Relaxed structures: InGa2Te3

Sheets with different numbers of layers were taken from layered InGa2Te3, stacked as in the bulk. Each sheet stands free in vacuum, and its atoms and in-plane lattice relaxed.

InGa2Te3 (Cm), relaxed in rVV10:
{"group": "Cm", "cell": {"a": 17.654, "b": 4.267, "c": 10.762, "beta": 101.18}, "sites": [["Ga", "2a", 0.0659, 0.5, 0.0943], ["Ga", "2a", 0.1394, 0, 0.4218], ["Ga", "2a", 0.2425, 0, 0.2918], ["Ga", "2a", 0.2541, 0.5, 0.703], ["In", "2a", 0.3669, 0.5, 0.5746], ["In", "2a", 0.4345, 0, 0.924], ["Te", "2a", 0.0438, 0.5, 0.3398], ["Te", "2a", 0.1552, 0, 0.6776], ["Te", "2a", 0.1567, 0, 0.0519], ["Te", "2a", 0.327, 0.5, 0.9493], ["Te", "2a", 0.3418, 0.5, 0.302], ["Te", "2a", 0.4722, 0, 0.6701]]}

InGa2Te3 (Cm), relaxed in r2SCAN+rVV10:
{"group": "Cm", "cell": {"a": 17.802, "b": 4.158, "c": 10.728, "beta": 103.49}, "sites": [["Ga", "2a", 0.0655, 0.5, 0.0954], ["Ga", "2a", 0.1422, 0, 0.4201], ["Ga", "2a", 0.2409, 0, 0.2958], ["Ga", "2a", 0.2555, 0.5, 0.6994], ["In", "2a", 0.3641, 0.5, 0.5765], ["In", "2a", 0.4351, 0, 0.9226], ["Te", "2a", 0.0477, 0.5, 0.3367], ["Te", "2a", 0.1538, 0, 0.0572], ["Te", "2a", 0.1585, 0, 0.6719], ["Te", "2a", 0.3298, 0.5, 0.9441], ["Te", "2a", 0.3376, 0.5, 0.3065], ["Te", "2a", 0.4692, 0, 0.6736]]}

A sheet of InGa2Te3 (Cm), 1 layer, relaxed in r2SCAN+D3(BJ):
12
Lattice="12.3257 -0.0083 0 -0.698 4.0972 0 0 0 18.5727" pbc="T T F"
Te 4.992 2.959 6.542
Te 9.283 1.581 7.314
Te 1.823 0.311 7.421
Ga 4.392 0.748 7.933
In 7.255 3.344 8.199
Ga 0.952 2.27 9.046
In 10.804 1.841 9.735
Ga 4.406 0.751 10.369
Ga 7.179 3.331 10.792
Te 2.568 2.546 11.16
Te 9.693 3.759 11.517
Te 6.418 1.093 12.057

A sheet of InGa2Te3 (Cm), 1 layer, relaxed in rVV10:
12
Lattice="12.5466 -0.0116 0 -0.7115 4.1768 0 0 0 18.5727" pbc="T T F"
Te 5.08 3.014 6.495
Te 9.465 1.612 7.276
Te 1.84 0.313 7.367
Ga 4.456 0.759 7.909
In 7.397 3.409 8.162
Ga 0.963 2.313 9.035
In 10.998 1.874 9.756
Ga 4.474 0.762 10.396
Ga 7.319 3.396 10.808
Te 2.6 2.592 11.205
Te 9.878 3.832 11.573
Te 6.539 1.114 12.101

A sheet of InGa2Te3 (Cm), 1 layer, relaxed in r2SCAN+rVV10:
12
Lattice="12.305 -0.0082 0 -0.6968 4.0901 0 0 0 18.5727" pbc="T T F"
Te 4.985 2.954 6.537
Te 9.264 1.578 7.317
Te 1.821 0.31 7.42
Ga 4.388 0.748 7.931
In 7.237 3.337 8.204
Ga 0.951 2.266 9.046
In 10.784 1.837 9.733
Ga 4.404 0.75 10.366
Ga 7.166 3.325 10.795
Te 2.566 2.542 11.157
Te 9.678 3.753 11.517
Te 6.407 1.091 12.062

A sheet of InGa2Te3 (Cm), 2 layers, relaxed in r2SCAN+D3(BJ):
24
Lattice="12.3609 -0.0047 0 -0.6988 4.1018 0 0 0 26.013" pbc="T T F"
Te 4.984 2.96 6.453
Te 9.311 1.586 7.195
Te 1.821 0.31 7.347
Ga 4.393 0.748 7.85
In 7.277 3.35 8.069
Ga 0.953 2.273 8.971
In 10.829 1.845 9.621
Ga 4.415 0.752 10.286
Ga 7.185 3.334 10.657
Te 2.579 2.55 11.082
Te 9.693 3.762 11.387
Te 6.453 1.099 11.932
Te 0.827 0.141 14.082
Te 4.393 2.859 14.887
Te 9.292 1.583 14.958
Ga 11.869 2.022 15.456
In 3.065 0.522 15.758
Ga 8.419 3.545 16.584
In 5.943 3.123 17.289
Ga 11.886 2.025 17.895
Ga 3.005 0.512 18.347
Te 10.048 3.822 18.686
Te 5.524 0.941 19.067
Te 1.531 2.371 19.596

A sheet of InGa2Te3 (Cm), 2 layers, relaxed in rVV10:
24
Lattice="12.6172 -0.0086 0 -0.7145 4.1943 0 0 0 26.013" pbc="T T F"
Te 5.084 3.024 6.502
Te 9.516 1.621 7.226
Te 1.852 0.315 7.378
Ga 4.469 0.761 7.92
In 7.446 3.426 8.107
Ga 0.972 2.324 9.04
In 11.059 1.884 9.705
Ga 4.496 0.766 10.41
Ga 7.349 3.41 10.749
Te 2.615 2.604 11.219
Te 9.91 3.846 11.502
Te 6.607 1.126 12.06
Te 0.849 0.145 13.942
Te 9.459 1.611 14.825
Te 4.49 2.923 14.779
Ga 12.096 2.061 15.337
In 3.134 0.534 15.647
Ga 8.582 3.62 16.497
In 6.065 3.191 17.24
Ga 12.119 2.065 17.832
Ga 3.077 0.524 18.289
Te 10.248 3.904 18.645
Te 5.645 0.962 19.048
Te 1.561 2.424 19.554

A sheet of InGa2Te3 (Cm), 2 layers, relaxed in r2SCAN+rVV10:
24
Lattice="12.3484 -0.0046 0 -0.6981 4.0976 0 0 0 26.013" pbc="T T F"
Te 4.981 2.957 6.458
Te 9.299 1.584 7.206
Te 1.822 0.31 7.355
Ga 4.392 0.748 7.857
In 7.266 3.346 8.082
Ga 0.953 2.271 8.979
In 10.818 1.843 9.627
Ga 4.415 0.752 10.293
Ga 7.177 3.331 10.669
Te 2.577 2.547 11.091
Te 9.685 3.758 11.396
Te 6.448 1.098 11.948
Te 0.828 0.141 14.064
Te 9.28 1.581 14.947
Te 4.387 2.856 14.88
Ga 11.858 2.02 15.443
In 3.056 0.521 15.753
Ga 8.409 3.541 16.576
In 5.935 3.119 17.282
Ga 11.878 2.024 17.881
Ga 2.999 0.511 18.341
Te 10.041 3.819 18.675
Te 5.516 0.94 19.06
Te 1.527 2.368 19.591
